Relaxed structures: La4YCu5

Films of La4YCu5 with (110) faces were cut to different thicknesses. Each has the bulk's composition, and bare surfaces. Indices refer to the conventional cell of the ordered crystal (P4/mmm). The in-plane lattice was held at the bulk's, and all atoms relaxed.

La4YCu5 (P4/mmm), relaxed in PBEsol:
{"group": "P4/mmm", "cell": {"a": 3.526, "c": 18.04}, "sites": [["Cu", "1d", 0.5, 0.5, 0.5], ["Cu", "2h", 0.5, 0.5, 0.0866], ["Cu", "2h", 0.5, 0.5, 0.2969], ["La", "2g", 0, 0, 0.1945], ["La", "2g", 0, 0, 0.3984], ["Y", "1a", 0, 0, 0]]}

The (110) surface of La4YCu5 (P4/mmm), 5.0 Å film, relaxed in r2SCAN:
20
Lattice="18.2608 0 0 0 5.0715 0 0 0 15.4932" pbc="T T F"
La 3.615 2.536 6.302
La 7.272 2.536 6.344
La 10.989 2.536 6.344
La 14.646 2.536 6.302
Y 0 2.536 6.527
Cu 1.801 0 6.962
Cu 5.413 0 7
Cu 9.13 0 7.016
Cu 12.848 0 7
Cu 16.459 0 6.962
Cu 1.801 2.536 8.531
Cu 5.413 2.536 8.493
Cu 9.13 2.536 8.478
Cu 12.848 2.536 8.493
Cu 16.459 2.536 8.531
Y 0 0 8.966
La 7.272 0 9.149
La 10.989 0 9.149
La 3.615 0 9.191
La 14.646 0 9.191

The (110) surface of La4YCu5 (P4/mmm), 5.0 Å film, relaxed in PBEsol:
20
Lattice="18.0401 0 0 0 4.9861 0 0 0 15.4932" pbc="T T F"
La 3.583 2.493 6.298
La 7.192 2.493 6.333
La 10.848 2.493 6.333
La 14.457 2.493 6.298
Y 0 2.493 6.518
Cu 1.798 0 6.985
Cu 5.355 0 7.009
Cu 9.02 0 7.02
Cu 12.685 0 7.009
Cu 16.242 0 6.985
Cu 1.798 2.493 8.509
Cu 5.355 2.493 8.484
Cu 9.02 2.493 8.474
Cu 12.685 2.493 8.484
Cu 16.242 2.493 8.509
Y 0 0 8.975
La 3.583 0 9.195
La 7.192 0 9.16
La 10.848 0 9.16
La 14.457 0 9.195

The (110) surface of La4YCu5 (P4/mmm), 7.5 Å film, relaxed in r2SCAN (doubtful: the cells may differ in a second way, such as a distortion that only some of them made, so their differences needn't come from the stated change):
30
Lattice="18.2608 0 0 0 5.0715 0 0 0 17.9865" pbc="T T F"
La 3.616 2.536 6.393
La 7.256 2.536 6.389
La 11.005 2.536 6.389
La 14.645 2.536 6.393
Y 0 2.536 6.618
Cu 1.653 0 6.745
Cu 5.437 0 6.704
Cu 9.13 0 6.732
Cu 12.824 0 6.704
Cu 16.607 0 6.745
Y 0 0 8.993
La 3.562 0 8.993
La 7.282 0 8.993
La 10.978 0 8.993
La 14.699 0 8.993
Cu 1.692 2.536 8.993
Cu 5.46 2.536 8.993
Cu 9.13 2.536 8.993
Cu 12.801 2.536 8.993
Cu 16.568 2.536 8.993
Cu 1.653 0 11.242
Cu 16.607 0 11.242
Cu 5.437 0 11.283
Cu 9.13 0 11.255
Cu 12.824 0 11.283
Y 0 2.536 11.368
La 3.616 2.536 11.594
La 7.256 2.536 11.597
La 11.005 2.536 11.597
La 14.645 2.536 11.594

The (110) surface of La4YCu5 (P4/mmm), 7.5 Å film, relaxed in PBEsol (doubtful: the cells may differ in a second way, such as a distortion that only some of them made, so their differences needn't come from the stated change):
30
Lattice="18.0401 0 0 0 4.9861 0 0 0 17.9865" pbc="T T F"
La 3.579 2.493 6.424
La 7.17 2.493 6.414
La 10.87 2.493 6.414
La 14.461 2.493 6.424
Y 0 2.493 6.615
Cu 5.375 0 6.737
Cu 12.665 0 6.737
Cu 1.649 0 6.776
Cu 9.02 0 6.766
Cu 16.391 0 6.776
Y 0 0 8.993
La 3.525 0 8.993
La 7.193 0 8.993
La 10.847 0 8.993
La 14.515 0 8.993
Cu 1.656 2.493 8.993
Cu 5.38 2.493 8.993
Cu 9.02 2.493 8.993
Cu 12.66 2.493 8.993
Cu 16.384 2.493 8.993
Cu 1.649 0 11.211
Cu 5.375 0 11.25
Cu 9.02 0 11.221
Cu 12.665 0 11.25
Cu 16.391 0 11.211
Y 0 2.493 11.371
La 3.579 2.493 11.562
La 7.17 2.493 11.572
La 10.87 2.493 11.572
La 14.461 2.493 11.562

The (110) surface of La4YCu5 (P4/mmm), 10.0 Å film, relaxed in r2SCAN:
40
Lattice="18.2608 0 0 0 5.0715 0 0 0 20.4797" pbc="T T F"
La 7.265 2.536 6.23
La 10.996 2.536 6.23
La 3.577 2.536 6.298
La 14.684 2.536 6.298
Y 0 2.536 6.523
Cu 5.441 0 6.824
Cu 9.13 0 6.827
Cu 12.82 0 6.824
Cu 1.663 0 6.87
Cu 16.598 0 6.87
Cu 5.469 2.536 8.518
Cu 9.13 2.536 8.485
Cu 12.791 2.536 8.518
Cu 1.694 2.536 8.697
Cu 16.567 2.536 8.697
Y 0 0 9.094
La 3.612 0 9.126
La 7.297 0 9.12
La 10.964 0 9.12
La 14.649 0 9.126
Y 0 2.536 11.385
La 3.612 2.536 11.353
La 7.297 2.536 11.36
La 10.964 2.536 11.36
La 14.649 2.536 11.353
Cu 1.694 0 11.783
Cu 16.567 0 11.783
Cu 5.469 0 11.962
Cu 9.13 0 11.995
Cu 12.791 0 11.962
Cu 1.663 2.536 13.61
Cu 16.598 2.536 13.61
Cu 5.441 2.536 13.656
Cu 9.13 2.536 13.653
Cu 12.82 2.536 13.656
Y 0 0 13.957
La 3.577 0 14.182
La 7.265 0 14.249
La 10.996 0 14.249
La 14.684 0 14.182

The (110) surface of La4YCu5 (P4/mmm), 10.0 Å film, relaxed in PBEsol:
40
Lattice="18.0401 0 0 0 4.9861 0 0 0 20.4797" pbc="T T F"
La 7.184 2.493 6.299
La 10.857 2.493 6.299
La 3.534 2.493 6.367
La 14.506 2.493 6.367
Y 0 2.493 6.533
Cu 1.681 0 6.929
Cu 5.373 0 6.91
Cu 9.02 0 6.908
Cu 12.667 0 6.91
Cu 16.359 0 6.929
Cu 9.02 2.493 8.528
Cu 5.404 2.493 8.557
Cu 12.636 2.493 8.557
Cu 1.665 2.493 8.707
Cu 16.375 2.493 8.707
Y 0 0 9.101
La 3.574 0 9.203
La 7.208 0 9.182
La 10.832 0 9.182
La 14.466 0 9.203
La 3.574 2.493 11.276
La 7.208 2.493 11.298
La 10.832 2.493 11.298
La 14.466 2.493 11.276
Y 0 2.493 11.379
Cu 1.665 0 11.773
Cu 16.375 0 11.773
Cu 5.404 0 11.923
Cu 12.636 0 11.923
Cu 9.02 0 11.951
Cu 1.681 2.493 13.55
Cu 5.373 2.493 13.57
Cu 9.02 2.493 13.572
Cu 12.667 2.493 13.57
Cu 16.359 2.493 13.55
Y 0 0 13.947
La 3.534 0 14.113
La 14.506 0 14.113
La 7.184 0 14.181
La 10.857 0 14.181
